Relaxed structures: Cd3HgZn2S6

A uniaxial stress strained Cd3HgZn2S6 along [100]. Positive strain is tensile. Indices refer to the conventional cell of the ordered crystal (Cm). The atoms and the rest of the lattice relaxed, so that the only stress is the imposed one.

Cd3HgZn2S6 (Cm), -1.2% uniaxial strain along [100], relaxed in r2SCAN (VASP):
{"group": "Cm", "cell": {"a": 14.818, "b": 4.043, "c": 9.734, "beta": 105.75}, "sites": [["Cd", "2a", 0.0577, 0, 0.6027], ["Cd", "2a", 0.2172, 0.5, 0.9448], ["Cd", "2a", 0.3856, 0, 0.2839], ["Hg", "2a", 0.4462, 0, 0.8886], ["S", "2a", 0.1, 0.5, 0.0932], ["S", "2a", 0.1608, 0.5, 0.6758], ["S", "2a", 0.257, 0, 0.4126], ["S", "2a", 0.3181, 0, 0.0174], ["S", "2a", 0.4236, 0.5, 0.7183], ["S", "2a", 0.491, 0.5, 0.3368], ["Zn", "2a", 0.1136, 0, 0.2287], ["Zn", "2a", 0.2752, 0.5, 0.5512]]}

Cd3HgZn2S6 (Cm), -1.2% uniaxial strain along [100], relaxed in PBE (VASP):
{"group": "Cm", "cell": {"a": 14.958, "b": 4.086, "c": 9.816, "beta": 105.65}, "sites": [["Cd", "2a", 0.0581, 0, 0.6029], ["Cd", "2a", 0.2175, 0.5, 0.9454], ["Cd", "2a", 0.386, 0, 0.2836], ["Hg", "2a", 0.4456, 0, 0.8881], ["S", "2a", 0.0995, 0.5, 0.0923], ["S", "2a", 0.1605, 0.5, 0.6762], ["S", "2a", 0.2573, 0, 0.4121], ["S", "2a", 0.3177, 0, 0.0176], ["S", "2a", 0.4238, 0.5, 0.7186], ["S", "2a", 0.4909, 0.5, 0.3374], ["Zn", "2a", 0.1136, 0, 0.2283], ["Zn", "2a", 0.2755, 0.5, 0.5516]]}

Cd3HgZn2S6 (Cm), +1.2% uniaxial strain along [100], relaxed in r2SCAN (VASP):
{"group": "Cm", "cell": {"a": 15.178, "b": 4.015, "c": 9.631, "beta": 105.69}, "sites": [["Cd", "2a", 0.0578, 0, 0.6057], ["Cd", "2a", 0.2179, 0.5, 0.9472], ["Cd", "2a", 0.3867, 0, 0.287], ["Hg", "2a", 0.4453, 0, 0.8901], ["S", "2a", 0.099, 0.5, 0.0898], ["S", "2a", 0.1613, 0.5, 0.6753], ["S", "2a", 0.2564, 0, 0.4095], ["S", "2a", 0.3188, 0, 0.0179], ["S", "2a", 0.4224, 0.5, 0.7149], ["S", "2a", 0.4921, 0.5, 0.3366], ["Zn", "2a", 0.1133, 0, 0.2289], ["Zn", "2a", 0.2749, 0.5, 0.5512]]}

Cd3HgZn2S6 (Cm), +1.2% uniaxial strain along [100], relaxed in PBE (VASP):
{"group": "Cm", "cell": {"a": 15.321, "b": 4.059, "c": 9.717, "beta": 105.63}, "sites": [["Cd", "2a", 0.0582, 0, 0.6055], ["Cd", "2a", 0.2183, 0.5, 0.9477], ["Cd", "2a", 0.3869, 0, 0.2863], ["Hg", "2a", 0.445, 0, 0.8893], ["S", "2a", 0.0987, 0.5, 0.0892], ["S", "2a", 0.1609, 0.5, 0.6758], ["S", "2a", 0.2568, 0, 0.4094], ["S", "2a", 0.3185, 0, 0.0178], ["S", "2a", 0.4228, 0.5, 0.7155], ["S", "2a", 0.4917, 0.5, 0.3371], ["Zn", "2a", 0.1133, 0, 0.2287], ["Zn", "2a", 0.275, 0.5, 0.5517]]}

Cd3HgZn2S6 (Cm), +2.4% uniaxial strain along [100], relaxed in r2SCAN (VASP):
{"group": "Cm", "cell": {"a": 15.358, "b": 4.002, "c": 9.579, "beta": 105.7}, "sites": [["Cd", "2a", 0.0579, 0, 0.6071], ["Cd", "2a", 0.2184, 0.5, 0.9486], ["Cd", "2a", 0.3871, 0, 0.2886], ["Hg", "2a", 0.4451, 0, 0.8907], ["S", "2a", 0.0987, 0.5, 0.0882], ["S", "2a", 0.1614, 0.5, 0.6752], ["S", "2a", 0.2561, 0, 0.408], ["S", "2a", 0.3193, 0, 0.018], ["S", "2a", 0.4219, 0.5, 0.7132], ["S", "2a", 0.4924, 0.5, 0.3363], ["Zn", "2a", 0.113, 0, 0.2289], ["Zn", "2a", 0.2745, 0.5, 0.5512]]}

Cd3HgZn2S6 (Cm), +2.4% uniaxial strain along [100], relaxed in PBE (VASP):
{"group": "Cm", "cell": {"a": 15.503, "b": 4.046, "c": 9.669, "beta": 105.65}, "sites": [["Cd", "2a", 0.0581, 0, 0.6066], ["Cd", "2a", 0.2186, 0.5, 0.9488], ["Cd", "2a", 0.3873, 0, 0.2875], ["Hg", "2a", 0.4447, 0, 0.89], ["S", "2a", 0.0985, 0.5, 0.0879], ["S", "2a", 0.161, 0.5, 0.6756], ["S", "2a", 0.2566, 0, 0.4083], ["S", "2a", 0.3188, 0, 0.0177], ["S", "2a", 0.4224, 0.5, 0.7142], ["S", "2a", 0.492, 0.5, 0.3368], ["Zn", "2a", 0.1132, 0, 0.2289], ["Zn", "2a", 0.2748, 0.5, 0.5519]]}

Cd3HgZn2S6 (Cm), +2.4% uniaxial strain along [100], other dimensions held, relaxed in r2SCAN (VASP):
{"group": "Cm", "cell": {"a": 15.358, "b": 4.03, "c": 9.697, "beta": 106.05}, "sites": [["Cd", "2a", 0.0579, 0, 0.6062], ["Cd", "2a", 0.2178, 0.5, 0.9479], ["Cd", "2a", 0.387, 0, 0.2872], ["Hg", "2a", 0.4443, 0, 0.89], ["S", "2a", 0.0989, 0.5, 0.089], ["S", "2a", 0.1616, 0.5, 0.6753], ["S", "2a", 0.2568, 0, 0.4088], ["S", "2a", 0.3189, 0, 0.0178], ["S", "2a", 0.4226, 0.5, 0.7145], ["S", "2a", 0.4925, 0.5, 0.3368], ["Zn", "2a", 0.1131, 0, 0.229], ["Zn", "2a", 0.2746, 0.5, 0.5514]]}

Cd3HgZn2S6 (Cm), +2.4% uniaxial strain along [100], other dimensions held, relaxed in PBE (VASP):
{"group": "Cm", "cell": {"a": 15.503, "b": 4.072, "c": 9.784, "beta": 106.0}, "sites": [["Cd", "2a", 0.0581, 0, 0.6057], ["Cd", "2a", 0.2181, 0.5, 0.9482], ["Cd", "2a", 0.387, 0, 0.2862], ["Hg", "2a", 0.4442, 0, 0.8895], ["S", "2a", 0.0988, 0.5, 0.0886], ["S", "2a", 0.1612, 0.5, 0.6757], ["S", "2a", 0.2571, 0, 0.409], ["S", "2a", 0.3185, 0, 0.0175], ["S", "2a", 0.4231, 0.5, 0.7153], ["S", "2a", 0.492, 0.5, 0.3372], ["Zn", "2a", 0.113, 0, 0.2289], ["Zn", "2a", 0.275, 0.5, 0.5522]]}
